Hexagonal Ca2ZnO3 from first principles

This crystal was built from Mg2ZnO3 (P-6m2; itself made from MgO by substitution) by replacing Mg by Ca.

Structure relaxed by r2SCAN in the program VASP. Also run on that structure: the hybrid PBE0@PBE (GPAW). Relaxed separately: PBEsol (GPAW).

Computing times, on virtual CPUs of a shared Intel Xeon server
Method | k-points | One run
r2SCAN (VASP) | 9×9×2 | not given
r2SCAN (GPAW) | 9×9×2 | 9.5 min on 8 CPUs
PBEsol (GPAW) | 9×9×2 | 14 min on 4 CPUs
SCAN (GPAW) | 9×9×2 | 15 min on 6 CPUs
PBE0@PBE (GPAW) | 5×5×1 | 3.1 min on 4 CPUs
One run is the wall time to compute the 12-atom cell from scratch, at fixed geometry with those k-points, plus any analysis of its bands, orbitals and charges, which differs between methods.

A machine-learned potential finds that this structure, once disturbed, distorts and gains at least 33 meV per atom.

{"space_group": "P-6m2 (No. 187)", "abc_angstrom": [3.87, 3.87, 13.774], "angles": [90, 90, 120], "sites": [["O", "2i", 0.6667, 0.3333, 0.1791], ["O", "1c", 0.3333, 0.6667, 0], ["O", "2h", 0.3333, 0.6667, 0.3375], ["O", "1f", 0.6667, 0.3333, 0.5], ["Ca", "1e", 0.6667, 0.3333, 0], ["Ca", "2h", 0.3333, 0.6667, 0.1765], ["Ca", "1d", 0.3333, 0.6667, 0.5], ["Zn", "2i", 0.6667, 0.3333, 0.3376]]}

At 0 K, the machine-learned potential SevenNet-0 finds it unstable, with imaginary vibration in a supercell of 48 atoms (down to 174i cm⁻¹).

Property | Method and value
Band gap (eV) | r2SCAN gives 1.90, PBE0@PBE gives 3.67, PBEsol gives 1.47
Formation energy (eV/atom) | r2SCAN gives −2.526, PBEsol gives −2.336
Volume per atom (Å³) | r2SCAN gives 14.89, PBEsol gives 14.62
Harmonic-mean electron mass (m_e) | r2SCAN gives 0.364, PBEsol gives 0.336

In r2SCAN the gap is indirect; the valence edge is mainly O p; the conduction edge is mainly Zn s and O s.